Relaxed structures: Pd4Cu3In2

Films of Pd4Cu3In2 were cut with (001) or (100) faces. Each has the bulk's composition, and bare surfaces. Indices refer to the conventional cell of the ordered crystal (C2/m). The in-plane lattice was held at the bulk's, and all atoms relaxed.

The (001) surface of Pd4Cu3In2 (C2/m), 15.9 Å film, relaxed in r2SCAN:
18
Lattice="4.6052 -0.0086 0 -1.7848 3.6491 0 0 0 28.068" pbc="T T F"
Cu -0.762 1.888 6.691
Pd 1.597 3.042 7.359
In 1.109 0.543 8.155
Pd 3.403 1.665 9.19
Cu 1.139 2.818 10.054
Pd 0.666 0.326 10.898
In 2.993 1.464 11.876
Pd 0.698 2.603 12.735
Cu 0.139 0.068 13.629
Cu 2.244 1.098 14.439
Pd -0.099 2.213 15.333
In 2.211 3.343 16.192
Pd 1.718 0.84 17.17
Cu -0.54 1.997 18.014
Pd 1.801 3.142 18.878
In 1.274 0.623 19.913
Pd 3.607 1.764 20.709
Cu 1.361 2.927 21.377

The (001) surface of Pd4Cu3In2 (C2/m), 15.9 Å film, relaxed in PBEsol:
18
Lattice="4.5863 0.0004 0 -1.7705 3.6198 0 0 0 28.068" pbc="T T F"
Cu -0.711 1.895 6.738
Pd 1.639 3.045 7.415
In 1.141 0.558 8.2
Pd 3.421 1.673 9.226
Cu 1.159 2.81 10.084
Pd 0.674 0.33 10.922
In 2.985 1.46 11.893
Pd 0.696 2.583 12.744
Cu 0.138 0.068 13.631
Cu 2.238 1.095 14.437
Pd -0.09 2.199 15.324
In 2.207 3.322 16.175
Pd 1.702 0.833 17.146
Cu -0.553 1.972 17.984
Pd 1.771 3.109 18.842
In 1.235 0.604 19.868
Pd 3.553 1.738 20.653
Cu 1.316 2.887 21.33

The (100) surface of Pd4Cu3In2 (C2/m), 8.0 Å film, relaxed in r2SCAN:
18
Lattice="4.0622 0 0 0 8.2008 0 0 0 19.8684" pbc="T T F"
In 0 5.879 6.459
Pd 0 0.346 6.787
Cu 0 3.056 6.852
Pd 2.031 4.577 7.718
Cu 2.031 7.298 7.87
Pd 2.031 1.851 8.001
Cu 0 3.306 9.223
Pd 0 6.061 9.22
In 0 0.614 9.414
In 2.031 4.742 10.454
Cu 2.031 2.049 10.645
Pd 2.031 7.495 10.649
Pd 0 3.505 11.868
Cu 0 6.258 11.998
Pd 0 0.779 12.151
Cu 2.031 2.299 13.016
Pd 2.031 5.01 13.082
In 2.031 7.678 13.409

The (100) surface of Pd4Cu3In2 (C2/m), 8.0 Å film, relaxed in PBEsol:
18
Lattice="4.0295 0 0 0 8.1519 0 0 0 19.8684" pbc="T T F"
In 0 5.893 6.474
Pd 0 0.4 6.8
Cu 0 3.081 6.853
Pd 2.015 4.581 7.73
Cu 2.015 7.288 7.881
Pd 2.015 1.875 8.002
Cu 0 3.3 9.224
Pd 0 6.033 9.224
In 0 0.62 9.416
In 2.015 4.704 10.452
Cu 2.015 2.024 10.644
Pd 2.015 7.443 10.644
Pd 0 3.448 11.867
Cu 0 6.188 11.987
Pd 0 0.743 12.138
Cu 2.015 2.242 13.016
Pd 2.015 4.924 13.068
In 2.015 7.583 13.395
